Ca2Be4As3P (Cm)

This crystal was modelled from CaBe2P2 (P-3m1) by replacing 75% of the P by As in an ordered pattern.

Structure relaxed by PBE in our DFT code. Also run on that structure: the hybrid HSE06@PBE (GPAW).

Computing times, on virtual CPUs of a shared Intel Xeon (Granite Rapids) server
Method | k-points | One run
PBE (our DFT code) | 7×7×7 | 86 s on 1 CPU
HSE06@PBE (GPAW) | 4×4×4 | not given
One run is the wall time to compute the 10-atom cell from scratch, at fixed geometry with those k-points, plus any analysis of its bands, orbitals and charges, which differs between methods.

The formation energy's elemental references include orthorhombic P.

The crystal is monoclinic (Cm). Its primitive cell in extended XYZ format, in Å:
10
Lattice="-3.8467 0 0 0 6.6623 -0.0001 1.9233 -3.331 -6.7611" pbc="T T T"
Be 0 4.385 -4.236
Be -1.923 1.165 -4.236
Be -1.923 -1.105 -2.531
Be 0 2.217 -2.593
As 0 4.436 -1.898
As -1.923 1.118 -1.903
As -1.923 -1.114 -4.854
P 0 2.223 -4.837
Ca -1.923 3.317 -6.738
Ca 0 0.015 -6.741

At 0 K, PBE finds no imaginary vibration at the zone centre. Its PBE energy of mixing from CaBe2P2 and CaBe2As2 in the P-3m1 structure is +4 meV/atom.

Property | Method and value
Band gap (eV) | PBE gives 0.62, HSE06@PBE gives 1.34
Formation energy (eV/atom) | PBE gives −0.648
Volume per atom (Å³) | PBE gives 17.33
Bulk modulus (GPa) | PBE gives 73
Harmonic-mean hole mass (m_e) | PBE gives 0.23
Shear modulus (GPa) | PBE gives 50
Debye temperature from elasticity (K) | PBE gives 477

In PBE the gap is indirect.